Orthorhombic Cs4TlVP4 from first principles

Cs4TlVP4 was built from Cs4GaVP4 (I222; itself made from Cs2SiAs2 by substitution) by replacing Ga by Tl.

How was it computed?
We optimised the atoms and lattice with plane-wave LDA in VASP, keeping the symmetry. We then ran r2SCAN (VASP) on the result. For comparison we relaxed it with the machine-learned potential SevenNet-0.

Computing times, on virtual CPUs of a shared server
Method | k-points | One run
LDA (VASP) | 7×7×7 | 3.3 min on 6 CPUs
r2SCAN (VASP) | 7×7×7 | 4.4 min on 12 CPUs
SevenNet-0 | n/a | under 1 s on 1 CPU
One run is the wall time to compute the 10-atom cell from scratch, at fixed geometry with those k-points, plus any analysis of its bands, orbitals and charges, which differs between methods.

Spin-orbit coupling is left out of the properties listed below, though the crystal holds Tl. The formation energy's elemental references include orthorhombic P.

What does the calculation predict?
Property | LDA | SevenNet-0 | r2SCAN
Band gap (eV) | 0.16 | n/a | 0.57
Formation energy (eV/atom) | −0.384 | −0.365 | n/a
Volume per atom (Å³) | 32.32 | 37.21 | n/a
Bulk modulus (GPa) | n/a | 13 | n/a

The LDA gap is so narrow that the bands may be crossed or inverted.

What is known of its stability?
At 0 K, SevenNet-0 finds no imaginary vibration in a supercell of 80 atoms.

Where are the atoms?
data_Cs4TlVP4
_symmetry_space_group_name_H-M 'I222'
_symmetry_Int_Tables_number 23
_cell_length_a 6.173
_cell_length_b 7.56
_cell_length_c 13.853
_cell_angle_alpha 90
_cell_angle_beta 90
_cell_angle_gamma 90
loop_
_atom_site_label
_atom_site_fract_x
_atom_site_fract_y
_atom_site_fract_z
P1 0.2882 0.1774 0.4055
V1 0 0.5 0
Tl1 0 0 0.5
Cs1 0.2642 0.15 0.1513